Relaxed structures: C4H5N2O3P

Hydrostatic pressure was applied to C4H5N2O3P. The atoms and the lattice relaxed at each pressure.

C4H5N2O3P (P21/c), relaxed in r2SCAN+D3(BJ):
{"group": "P2_1/c", "cell": {"a": 7.675, "b": 11.258, "c": 7.185, "beta": 90.44}, "sites": [["C", "4e", 0.2252, 0.7464, 0.6279], ["C", "4e", 0.2724, 0.6352, 0.154], ["C", "4e", 0.4525, 0.1929, 0.265], ["C", "4e", 0.4995, 0.1886, 0.7852], ["H", "4e", 0.0959, 0.7212, 0.5815], ["H", "4e", 0.1484, 0.1523, 0.4957], ["H", "4e", 0.1787, 0.5648, 0.1308], ["H", "4e", 0.2855, 0.5354, 0.6101], ["H", "4e", 0.4099, 0.116, 0.7601], ["N", "4e", 0.3395, 0.6596, 0.6586], ["N", "4e", 0.4331, 0.6047, 0.2047], ["O", "4e", 0.1314, 0.2449, 0.643], ["O", "4e", 0.158, 0.0923, 0.3895], ["O", "4e", 0.2399, 0.0484, 0.0634], ["P", "4e", 0.2309, 0.1492, 0.2078]]}

C4H5N2O3P (P21/c), relaxed in rVV10:
{"group": "P2_1/c", "cell": {"a": 7.697, "b": 11.267, "c": 7.247, "beta": 90.67}, "sites": [["C", "4e", 0.2226, 0.7486, 0.6222], ["C", "4e", 0.2709, 0.6327, 0.1506], ["C", "4e", 0.4535, 0.1924, 0.2675], ["C", "4e", 0.4986, 0.6887, 0.7101], ["H", "4e", 0.0929, 0.7241, 0.5741], ["H", "4e", 0.1474, 0.1484, 0.496], ["H", "4e", 0.1774, 0.5615, 0.1282], ["H", "4e", 0.2824, 0.5357, 0.6047], ["H", "4e", 0.4124, 0.1151, 0.7656], ["N", "4e", 0.3366, 0.6605, 0.6523], ["N", "4e", 0.4325, 0.6028, 0.2032], ["O", "4e", 0.1295, 0.2419, 0.647], ["O", "4e", 0.1564, 0.0891, 0.3884], ["O", "4e", 0.2377, 0.0498, 0.0592], ["P", "4e", 0.23, 0.1499, 0.2078]]}

C4H5N2O3P (P21/c), at 1 GPa, relaxed in r2SCAN+D3(BJ):
{"group": "P2_1/c", "cell": {"a": 7.511, "b": 10.979, "c": 6.939, "beta": 90.71}, "sites": [["C", "4e", 0.2204, 0.7471, 0.626], ["C", "4e", 0.2687, 0.6323, 0.1592], ["C", "4e", 0.4464, 0.1914, 0.2622], ["C", "4e", 0.4921, 0.1873, 0.7885], ["H", "4e", 0.0894, 0.719, 0.5777], ["H", "4e", 0.1388, 0.1466, 0.497], ["H", "4e", 0.1719, 0.5603, 0.1413], ["H", "4e", 0.3018, 0.5651, 0.6151], ["H", "4e", 0.4013, 0.112, 0.7702], ["N", "4e", 0.3422, 0.6605, 0.6527], ["N", "4e", 0.4338, 0.6021, 0.2107], ["O", "4e", 0.118, 0.2422, 0.6484], ["O", "4e", 0.1519, 0.0844, 0.3886], ["O", "4e", 0.2341, 0.0463, 0.0481], ["P", "4e", 0.2203, 0.1446, 0.1979]]}

C4H5N2O3P (P21/c), at 1 GPa, relaxed in rVV10:
{"group": "P2_1/c", "cell": {"a": 7.549, "b": 11.043, "c": 6.972, "beta": 90.78}, "sites": [["C", "4e", 0.2212, 0.7499, 0.6243], ["C", "4e", 0.2705, 0.6297, 0.1581], ["C", "4e", 0.4443, 0.1898, 0.2624], ["C", "4e", 0.4904, 0.189, 0.7896], ["H", "4e", 0.0901, 0.7222, 0.575], ["H", "4e", 0.1352, 0.1433, 0.4962], ["H", "4e", 0.1737, 0.5576, 0.1403], ["H", "4e", 0.303, 0.5689, 0.6138], ["H", "4e", 0.3999, 0.1132, 0.7723], ["N", "4e", 0.3431, 0.6628, 0.6509], ["N", "4e", 0.4362, 0.5998, 0.2105], ["O", "4e", 0.1136, 0.2419, 0.6492], ["O", "4e", 0.1482, 0.0811, 0.3875], ["O", "4e", 0.2314, 0.0459, 0.0431], ["P", "4e", 0.2171, 0.1437, 0.1955]]}

C4H5N2O3P (P21/c), at 2 GPa, relaxed in r2SCAN+D3(BJ):
{"group": "P2_1/c", "cell": {"a": 7.458, "b": 10.875, "c": 6.738, "beta": 90.44}, "sites": [["C", "4e", 0.2337, 0.7485, 0.6294], ["C", "4e", 0.2816, 0.6296, 0.1617], ["C", "4e", 0.4314, 0.1882, 0.258], ["C", "4e", 0.4768, 0.1891, 0.7818], ["H", "4e", 0.1025, 0.7194, 0.5796], ["H", "4e", 0.121, 0.1432, 0.4968], ["H", "4e", 0.1835, 0.5575, 0.1432], ["H", "4e", 0.3135, 0.5676, 0.6182], ["H", "4e", 0.3849, 0.1135, 0.7623], ["N", "4e", 0.3567, 0.6617, 0.658], ["N", "4e", 0.4477, 0.5985, 0.2129], ["O", "4e", 0.1005, 0.2475, 0.6407], ["O", "4e", 0.1366, 0.0787, 0.3888], ["O", "4e", 0.2237, 0.0393, 0.0393], ["P", "4e", 0.2053, 0.1392, 0.1916]]}

C4H5N2O3P (P21/c), at 2 GPa, relaxed in rVV10:
{"group": "P2_1/c", "cell": {"a": 7.475, "b": 10.942, "c": 6.809, "beta": 90.12}, "sites": [["C", "4e", 0.2332, 0.2497, 0.8766], ["C", "4e", 0.2824, 0.1287, 0.3444], ["C", "4e", 0.432, 0.6889, 0.2415], ["C", "4e", 0.4784, 0.6887, 0.7178], ["H", "4e", 0.1026, 0.2213, 0.9294], ["H", "4e", 0.1193, 0.6402, 0.0039], ["H", "4e", 0.1852, 0.0561, 0.3656], ["H", "4e", 0.3133, 0.0686, 0.8839], ["H", "4e", 0.388, 0.6123, 0.739], ["N", "4e", 0.3551, 0.162, 0.845], ["N", "4e", 0.4485, 0.0982, 0.2903], ["O", "4e", 0.0984, 0.7449, 0.856], ["O", "4e", 0.1345, 0.5766, 0.1136], ["O", "4e", 0.2249, 0.5421, 0.4656], ["P", "4e", 0.2049, 0.6407, 0.3102]]}

C4H5N2O3P (P21/c), at 3 GPa, relaxed in r2SCAN+D3(BJ):
{"group": "P2_1/c", "cell": {"a": 7.394, "b": 10.756, "c": 6.638, "beta": 90.46}, "sites": [["C", "4e", 0.2422, 0.2497, 0.8719], ["C", "4e", 0.2909, 0.1271, 0.3406], ["C", "4e", 0.4225, 0.6872, 0.2461], ["C", "4e", 0.4688, 0.689, 0.724], ["H", "4e", 0.1088, 0.6402, 0.0065], ["H", "4e", 0.1114, 0.2203, 0.9248], ["H", "4e", 0.193, 0.0541, 0.362], ["H", "4e", 0.3209, 0.0681, 0.8808], ["H", "4e", 0.3775, 0.6125, 0.7467], ["N", "4e", 0.3647, 0.1618, 0.8395], ["N", "4e", 0.4574, 0.0962, 0.2873], ["O", "4e", 0.0906, 0.7489, 0.8656], ["O", "4e", 0.125, 0.5748, 0.1158], ["O", "4e", 0.2204, 0.5363, 0.4694], ["P", "4e", 0.1967, 0.637, 0.3152]]}

C4H5N2O3P (P21/c), at 3 GPa, relaxed in rVV10:
{"group": "P2_1/c", "cell": {"a": 7.445, "b": 10.819, "c": 6.671, "beta": 90.14}, "sites": [["C", "4e", 0.2429, 0.2486, 0.3734], ["C", "4e", 0.2924, 0.1256, 0.3419], ["C", "4e", 0.4208, 0.6863, 0.2456], ["C", "4e", 0.4673, 0.69, 0.7229], ["H", "4e", 0.1064, 0.6367, 0.0066], ["H", "4e", 0.1119, 0.2223, 0.927], ["H", "4e", 0.1946, 0.0525, 0.3635], ["H", "4e", 0.3226, 0.07, 0.8812], ["H", "4e", 0.3761, 0.6132, 0.7445], ["N", "4e", 0.3655, 0.163, 0.8409], ["N", "4e", 0.4593, 0.0947, 0.2878], ["O", "4e", 0.0867, 0.7478, 0.8636], ["O", "4e", 0.1232, 0.5718, 0.1169], ["O", "4e", 0.2176, 0.5369, 0.4745], ["P", "4e", 0.1941, 0.6368, 0.3171]]}

C4H5N2O3P (P21/c), at 4 GPa, relaxed in r2SCAN+D3(BJ):
{"group": "P2_1/c", "cell": {"a": 7.356, "b": 10.652, "c": 6.547, "beta": 90.64}, "sites": [["C", "4e", 0.2486, 0.2497, 0.8719], ["C", "4e", 0.2977, 0.1259, 0.3415], ["C", "4e", 0.4153, 0.6867, 0.2489], ["C", "4e", 0.462, 0.6884, 0.728], ["H", "4e", 0.0997, 0.6371, 0.0085], ["H", "4e", 0.1176, 0.2199, 0.9263], ["H", "4e", 0.1996, 0.0522, 0.3646], ["H", "4e", 0.3271, 0.0676, 0.8792], ["H", "4e", 0.3704, 0.6114, 0.7522], ["N", "4e", 0.3712, 0.161, 0.8373], ["N", "4e", 0.4647, 0.0948, 0.2869], ["O", "4e", 0.0824, 0.749, 0.8692], ["O", "4e", 0.1171, 0.5715, 0.1194], ["O", "4e", 0.2159, 0.5346, 0.4771], ["P", "4e", 0.1893, 0.6356, 0.3204]]}

C4H5N2O3P (P21/c), at 4 GPa, relaxed in rVV10:
{"group": "P2_1/c", "cell": {"a": 7.402, "b": 10.731, "c": 6.576, "beta": 90.43}, "sites": [["C", "4e", 0.2486, 0.2493, 0.3727], ["C", "4e", 0.2982, 0.1252, 0.3427], ["C", "4e", 0.4147, 0.686, 0.2495], ["C", "4e", 0.4613, 0.6892, 0.7288], ["H", "4e", 0.0986, 0.6341, 0.008], ["H", "4e", 0.1176, 0.221, 0.9285], ["H", "4e", 0.2002, 0.0517, 0.3668], ["H", "4e", 0.3286, 0.0689, 0.8784], ["H", "4e", 0.3698, 0.6122, 0.7529], ["N", "4e", 0.3714, 0.1619, 0.8372], ["N", "4e", 0.4655, 0.0939, 0.2873], ["O", "4e", 0.0791, 0.7484, 0.8673], ["O", "4e", 0.117, 0.5688, 0.1195], ["O", "4e", 0.2137, 0.535, 0.4819], ["P", "4e", 0.1878, 0.6354, 0.3222]]}
